Relaxed structures: TiWAl4

The amount of Hf in TiWAl4 was varied, by putting it in place of one Ti atom in cells of 36 and 24 atoms. In each cell the atoms and the lattice relaxed.

Hf substituting for Ti in TiWAl4 (Amm2), 16.7% Hf, relaxed in PBE:
{"group": "Imm2", "cell": {"a": 8.135, "b": 11.592, "c": 11.991}, "sites": [["Al", "2a", 0, 0, 0.4964], ["Al", "2b", 0, 0.5, 0.9998], ["Al", "4c", 0.2475, 0.5, 0.8299], ["Al", "4c", 0.2479, 0.5, 0.4944], ["Al", "4c", 0.2497, 0.5, 0.1731], ["Al", "4d", 0, 0.1686, 0.9965], ["Al", "4d", 0, 0.3337, 0.4996], ["Al", "8e", 0.2458, 0.3312, 0.6741], ["Al", "8e", 0.2493, 0.1659, 0.8282], ["Al", "8e", 0.2497, 0.1666, 0.4961], ["Hf", "2a", 0, 0, 0.1608], ["Ti", "2b", 0, 0.5, 0.6593], ["Ti", "4d", 0, 0.1652, 0.659], ["Ti", "4d", 0, 0.3329, 0.1594], ["W", "2a", 0, 0, 0.8438], ["W", "2b", 0, 0.5, 0.3442], ["W", "4d", 0, 0.1711, 0.3445], ["W", "4d", 0, 0.3342, 0.8447]]}

Hf substituting for Ti in TiWAl4 (Amm2), 25% Hf, relaxed in PBE:
24
Lattice="4.0754 -1.9364 -5.9983 -4.0754 1.9364 -5.9983 0.0022 7.7503 0" pbc="T T T"
Al -0.013 1.964 -11.964
Al 0.015 5.786 -11.964
W 0 0 -10.146
W 0.001 3.875 -10.128
Al 2.005 0.032 -8.083
Al 2.006 3.844 -8.096
Al -2.004 3.906 -8.096
Al -2.002 7.719 -8.083
Ti -0.033 1.926 -7.9
Ti 0.035 5.825 -7.9
Al 0.001 3.875 -6.027
Al 0 0 -5.912
Al -2.021 1.936 -5.926
Al 2.029 1.938 -5.948
Al -2.027 5.812 -5.948
Al 2.023 5.814 -5.926
W 0.008 2.059 -4.13
W -0.006 5.691 -4.13
Al 2.039 -0.001 -3.952
Al -2.036 7.751 -3.952
Al -2.074 3.871 -3.947
Al 2.076 3.879 -3.947
Hf 0 0 -1.94
Ti 0.001 3.875 -1.909
